Relaxed structures: Ru

Biaxial strain was applied to pure Ru in the (0001) plane. Positive strain is tensile. The atoms and the rest of the lattice relaxed, so that the only stress is the imposed one.

Ru (P63/mmc), -1.6% biaxial strain in the (0001) plane, relaxed in r2SCAN (VASP):
{"group": "P6_3/mmc", "cell": {"a": 2.664, "c": 4.31}, "sites": [["Ru", "2c", "1/3", "2/3", 0.25]]}

Ru (P63/mmc), -1.6% biaxial strain in the (0001) plane, relaxed in PBEsol (Quantum ESPRESSO):
{"group": "P6_3/mmc", "cell": {"a": 2.646, "c": 4.287}, "sites": [["Ru", "2c", "1/3", "2/3", 0.25]]}

Ru (P63/mmc), -1.6% biaxial strain in the (0001) plane, relaxed in LDA (GPAW):
{"group": "P6_3/mmc", "cell": {"a": 2.629, "c": 4.255}, "sites": [["Ru", "2c", "1/3", "2/3", 0.25]]}

Ru (P63/mmc), -1.6% biaxial strain in the (0001) plane, relaxed in MS-PBEl (VASP):
{"group": "P6_3/mmc", "cell": {"a": 2.655, "c": 4.301}, "sites": [["Ru", "2c", "1/3", "2/3", 0.25]]}

Ru (P63/mmc), -1.6% biaxial strain in the (0001) plane, relaxed in SCAN (GPAW):
{"group": "P6_3/mmc", "cell": {"a": 2.654, "c": 4.286}, "sites": [["Ru", "2c", "1/3", "2/3", 0.25]]}

Ru (P63/mmc), -1.6% biaxial strain in the (0001) plane, relaxed in HSE06 (VASP):
{"group": "P6_3/mmc", "cell": {"a": 2.644, "c": 4.26}, "sites": [["Ru", "2c", "1/3", "2/3", 0.25]]}

Ru (P63/mmc), -0.8% biaxial strain in the (0001) plane, relaxed in r2SCAN (VASP):
{"group": "P6_3/mmc", "cell": {"a": 2.685, "c": 4.29}, "sites": [["Ru", "2c", "1/3", "2/3", 0.25]]}

Ru (P63/mmc), -0.8% biaxial strain in the (0001) plane, relaxed in PBEsol (Quantum ESPRESSO):
{"group": "P6_3/mmc", "cell": {"a": 2.668, "c": 4.268}, "sites": [["Ru", "2c", "1/3", "2/3", 0.25]]}

Ru (P63/mmc), -0.8% biaxial strain in the (0001) plane, relaxed in LDA (GPAW):
{"group": "P6_3/mmc", "cell": {"a": 2.65, "c": 4.236}, "sites": [["Ru", "2c", "1/3", "2/3", 0.25]]}

Ru (P63/mmc), -0.8% biaxial strain in the (0001) plane, relaxed in MS-PBEl (VASP):
{"group": "P6_3/mmc", "cell": {"a": 2.677, "c": 4.282}, "sites": [["Ru", "2c", "1/3", "2/3", 0.25]]}

Ru (P63/mmc), -0.8% biaxial strain in the (0001) plane, relaxed in SCAN (GPAW):
{"group": "P6_3/mmc", "cell": {"a": 2.676, "c": 4.267}, "sites": [["Ru", "2c", "1/3", "2/3", 0.25]]}

Ru (P63/mmc), -0.8% biaxial strain in the (0001) plane, relaxed in HSE06 (VASP):
{"group": "P6_3/mmc", "cell": {"a": 2.666, "c": 4.242}, "sites": [["Ru", "2c", "1/3", "2/3", 0.25]]}

Ru (P63/mmc), +0.8% biaxial strain in the (0001) plane, relaxed in r2SCAN (VASP):
{"group": "P6_3/mmc", "cell": {"a": 2.729, "c": 4.25}, "sites": [["Ru", "2c", "1/3", "2/3", 0.25]]}

Ru (P63/mmc), +0.8% biaxial strain in the (0001) plane, relaxed in PBEsol (Quantum ESPRESSO):
{"group": "P6_3/mmc", "cell": {"a": 2.711, "c": 4.229}, "sites": [["Ru", "2c", "1/3", "2/3", 0.25]]}

Ru (P63/mmc), +0.8% biaxial strain in the (0001) plane, relaxed in LDA (GPAW):
{"group": "P6_3/mmc", "cell": {"a": 2.693, "c": 4.198}, "sites": [["Ru", "2c", "1/3", "2/3", 0.25]]}

Ru (P63/mmc), +0.8% biaxial strain in the (0001) plane, relaxed in MS-PBEl (VASP):
{"group": "P6_3/mmc", "cell": {"a": 2.72, "c": 4.245}, "sites": [["Ru", "2c", "1/3", "2/3", 0.25]]}

Ru (P63/mmc), +0.8% biaxial strain in the (0001) plane, relaxed in SCAN (GPAW):
{"group": "P6_3/mmc", "cell": {"a": 2.719, "c": 4.23}, "sites": [["Ru", "2c", "1/3", "2/3", 0.25]]}

Ru (P63/mmc), +0.8% biaxial strain in the (0001) plane, relaxed in HSE06 (VASP):
{"group": "P6_3/mmc", "cell": {"a": 2.709, "c": 4.207}, "sites": [["Ru", "2c", "1/3", "2/3", 0.25]]}

Ru (P63/mmc), +1.6% biaxial strain in the (0001) plane, relaxed in r2SCAN (VASP):
{"group": "P6_3/mmc", "cell": {"a": 2.75, "c": 4.231}, "sites": [["Ru", "2c", "1/3", "2/3", 0.25]]}

Ru (P63/mmc), +1.6% biaxial strain in the (0001) plane, relaxed in PBEsol (Quantum ESPRESSO):
{"group": "P6_3/mmc", "cell": {"a": 2.732, "c": 4.21}, "sites": [["Ru", "2c", "1/3", "2/3", 0.25]]}

Ru (P63/mmc), +1.6% biaxial strain in the (0001) plane, relaxed in LDA (GPAW):
{"group": "P6_3/mmc", "cell": {"a": 2.714, "c": 4.18}, "sites": [["Ru", "2c", "1/3", "2/3", 0.25]]}

Ru (P63/mmc), +1.6% biaxial strain in the (0001) plane, relaxed in MS-PBEl (VASP):
{"group": "P6_3/mmc", "cell": {"a": 2.742, "c": 4.226}, "sites": [["Ru", "2c", "1/3", "2/3", 0.25]]}

Ru (P63/mmc), +1.6% biaxial strain in the (0001) plane, relaxed in SCAN (GPAW):
{"group": "P6_3/mmc", "cell": {"a": 2.74, "c": 4.211}, "sites": [["Ru", "2c", "1/3", "2/3", 0.25]]}

Ru (P63/mmc), +1.6% biaxial strain in the (0001) plane, relaxed in HSE06 (VASP):
{"group": "P6_3/mmc", "cell": {"a": 2.73, "c": 4.19}, "sites": [["Ru", "2c", "1/3", "2/3", 0.25]]}

Ru (P63/mmc), +1.6% biaxial strain in the (0001) plane, other dimensions held, relaxed in r2SCAN (VASP):
{"group": "P6_3/mmc", "cell": {"a": 2.75, "c": 4.27}, "sites": [["Ru", "2c", "1/3", "2/3", 0.25]]}

Ru (P63/mmc), +1.6% biaxial strain in the (0001) plane, other dimensions held, relaxed in PBEsol (Quantum ESPRESSO):
{"group": "P6_3/mmc", "cell": {"a": 2.732, "c": 4.249}, "sites": [["Ru", "2c", "1/3", "2/3", 0.25]]}

Ru (P63/mmc), +1.6% biaxial strain in the (0001) plane, other dimensions held, relaxed in LDA (GPAW):
{"group": "P6_3/mmc", "cell": {"a": 2.714, "c": 4.217}, "sites": [["Ru", "2c", "1/3", "2/3", 0.25]]}

Ru (P63/mmc), +1.6% biaxial strain in the (0001) plane, other dimensions held, relaxed in MS-PBEl (VASP):
{"group": "P6_3/mmc", "cell": {"a": 2.742, "c": 4.263}, "sites": [["Ru", "2c", "1/3", "2/3", 0.25]]}

Ru (P63/mmc), +1.6% biaxial strain in the (0001) plane, other dimensions held, relaxed in SCAN (GPAW):
{"group": "P6_3/mmc", "cell": {"a": 2.74, "c": 4.249}, "sites": [["Ru", "2c", "1/3", "2/3", 0.25]]}

Ru (P63/mmc), +1.6% biaxial strain in the (0001) plane, other dimensions held, relaxed in HSE06 (VASP):
{"group": "P6_3/mmc", "cell": {"a": 2.73, "c": 4.226}, "sites": [["Ru", "2c", "1/3", "2/3", 0.25]]}
